Relaxed structures: Ge4SeTe3

Hydrostatic pressure was applied to Ge4SeTe3. The atoms and the lattice relaxed at each pressure.

Ge4SeTe3 (Pm), relaxed in LDA (VASP):
{"group": "Pm", "cell": {"a": 4.168, "b": 8.158, "c": 5.856, "beta": 91.51}, "sites": [["Ge", "1a", 0.5083, 0, 0.5231], ["Ge", "1b", 0.5027, 0.5, 0.4996], ["Ge", "2c", 0.9856, 0.2384, 0.9917], ["Se", "1a", 0.5544, 0, 0.9714], ["Te", "1b", 0.5442, 0.5, 0.9808], ["Te", "2c", 0.0436, 0.249, 0.4788]]}

Ge4SeTe3 (Pm), at 2 GPa, relaxed in HSE06 (VASP):
{"group": "Pm", "cell": {"a": 4.218, "b": 8.151, "c": 5.887, "beta": 92.77}, "sites": [["Ge", "1a", 0.5049, 0, 0.5252], ["Ge", "1b", 0.4972, 0.5, 0.5031], ["Ge", "2c", 0.9815, 0.2393, 0.9968], ["Se", "1a", 0.5618, 0, 0.9658], ["Te", "1b", 0.5479, 0.5, 0.9769], ["Te", "2c", 0.0466, 0.249, 0.4756]]}

Ge4SeTe3 (Pm), at 2 GPa, relaxed in PBEsol (GPAW):
{"group": "Pm", "cell": {"a": 4.114, "b": 8.103, "c": 5.797, "beta": 91.01}, "sites": [["Ge", "1a", 0.5113, 0, 0.5201], ["Ge", "1b", 0.5079, 0.5, 0.4979], ["Ge", "2c", 0.9901, 0.2384, 0.9897], ["Se", "1a", 0.548, 0, 0.9749], ["Te", "1b", 0.5393, 0.5, 0.9833], ["Te", "2c", 0.0406, 0.2494, 0.4802]]}

Ge4SeTe3 (Pm), at 2 GPa, relaxed in r2SCAN (VASP):
{"group": "Pm", "cell": {"a": 4.25, "b": 8.16, "c": 5.912, "beta": 93.08}, "sites": [["Ge", "1a", 0.5011, 0, 0.5264], ["Ge", "1b", 0.4913, 0.5, 0.5028], ["Ge", "2c", 0.98, 0.2398, 0.9961], ["Se", "1a", 0.5681, 0, 0.9651], ["Te", "1b", 0.5516, 0.5, 0.9763], ["Te", "2c", 0.0479, 0.2486, 0.4766]]}

Ge4SeTe3 (Pm), at 2 GPa, relaxed in LDA (VASP):
{"group": "Pm", "cell": {"a": 4.102, "b": 8.083, "c": 5.779, "beta": 90.94}, "sites": [["Ge", "1a", 0.5114, 0, 0.5193], ["Ge", "1b", 0.508, 0.5, 0.4973], ["Ge", "2c", 0.9906, 0.2379, 0.9899], ["Se", "1a", 0.5473, 0, 0.9755], ["Te", "1b", 0.5393, 0.5, 0.9834], ["Te", "2c", 0.0404, 0.2492, 0.4803]]}

Ge4SeTe3 (Pm), at 4 GPa, relaxed in HSE06 (VASP):
{"group": "Pm", "cell": {"a": 4.142, "b": 8.082, "c": 5.806, "beta": 91.99}, "sites": [["Ge", "1a", 0.5087, 0, 0.5234], ["Ge", "1b", 0.5027, 0.5, 0.5016], ["Ge", "2c", 0.9856, 0.2388, 0.995], ["Se", "1a", 0.5548, 0, 0.9693], ["Te", "1b", 0.5432, 0.5, 0.979], ["Te", "2c", 0.0437, 0.2492, 0.4764]]}

Ge4SeTe3 (Pm), at 4 GPa, relaxed in PBEsol (GPAW):
{"group": "Pm", "cell": {"a": 4.059, "b": 8.038, "c": 5.729, "beta": 90.6}, "sites": [["Ge", "1a", 0.5139, 0, 0.5159], ["Ge", "1b", 0.512, 0.5, 0.4957], ["Ge", "2c", 0.9946, 0.2379, 0.9887], ["Se", "1a", 0.5419, 0, 0.9787], ["Te", "1b", 0.5351, 0.5, 0.9852], ["Te", "2c", 0.0379, 0.2495, 0.4816]]}

Ge4SeTe3 (Pm), at 4 GPa, relaxed in r2SCAN (VASP):
{"group": "Pm", "cell": {"a": 4.167, "b": 8.088, "c": 5.825, "beta": 92.07}, "sites": [["Ge", "1a", 0.5045, 0, 0.5233], ["Ge", "1b", 0.4977, 0.5, 0.5], ["Ge", "2c", 0.9839, 0.2393, 0.9936], ["Se", "1a", 0.5608, 0, 0.9692], ["Te", "1b", 0.5467, 0.5, 0.9795], ["Te", "2c", 0.0452, 0.2489, 0.4784]]}

Ge4SeTe3 (Pm), at 4 GPa, relaxed in LDA (VASP):
{"group": "Pm", "cell": {"a": 4.05, "b": 8.018, "c": 5.715, "beta": 90.58}, "sites": [["Ge", "1a", 0.5138, 0, 0.5149], ["Ge", "1b", 0.5118, 0.5, 0.4953], ["Ge", "2c", 0.9947, 0.2375, 0.9891], ["Se", "1a", 0.5418, 0, 0.979], ["Te", "1b", 0.5354, 0.5, 0.9852], ["Te", "2c", 0.0379, 0.2494, 0.4817]]}

Ge4SeTe3 (Pm), at 6 GPa, relaxed in HSE06 (VASP):
{"group": "Pm", "cell": {"a": 4.083, "b": 8.024, "c": 5.74, "beta": 91.47}, "sites": [["Ge", "1a", 0.5118, 0, 0.5211], ["Ge", "1b", 0.5077, 0.5, 0.5003], ["Ge", "2c", 0.9891, 0.2385, 0.9938], ["Se", "1a", 0.5487, 0, 0.9721], ["Te", "1b", 0.5391, 0.5, 0.9807], ["Te", "2c", 0.0412, 0.2494, 0.4772]]}

Ge4SeTe3 (Pm), at 6 GPa, relaxed in PBEsol (GPAW):
{"group": "Pm", "cell": {"a": 4.016, "b": 7.975, "c": 5.672, "beta": 90.36}, "sites": [["Ge", "1a", 0.5156, 0, 0.5112], ["Ge", "1b", 0.5146, 0.5, 0.4942], ["Ge", "2c", 0.9987, 0.2375, 0.988], ["Se", "1a", 0.5374, 0, 0.9819], ["Te", "1b", 0.532, 0.5, 0.9867], ["Te", "2c", 0.0355, 0.2496, 0.4829]]}

Ge4SeTe3 (Pm), at 6 GPa, relaxed in r2SCAN (VASP):
{"group": "Pm", "cell": {"a": 4.105, "b": 8.027, "c": 5.757, "beta": 91.45}, "sites": [["Ge", "1a", 0.5074, 0, 0.5204], ["Ge", "1b", 0.5021, 0.5, 0.4981], ["Ge", "2c", 0.987, 0.239, 0.9915], ["Se", "1a", 0.5552, 0, 0.9728], ["Te", "1b", 0.5429, 0.5, 0.9821], ["Te", "2c", 0.0432, 0.2491, 0.4798]]}

Ge4SeTe3 (Pm), at 6 GPa, relaxed in LDA (VASP):
{"group": "Pm", "cell": {"a": 4.011, "b": 7.958, "c": 5.661, "beta": 90.36}, "sites": [["Ge", "1a", 0.5154, 0, 0.51], ["Ge", "1b", 0.514, 0.5, 0.4938], ["Ge", "2c", 0.9979, 0.2371, 0.9885], ["Se", "1a", 0.5378, 0, 0.9822], ["Te", "1b", 0.5327, 0.5, 0.9865], ["Te", "2c", 0.0361, 0.2495, 0.4833]]}
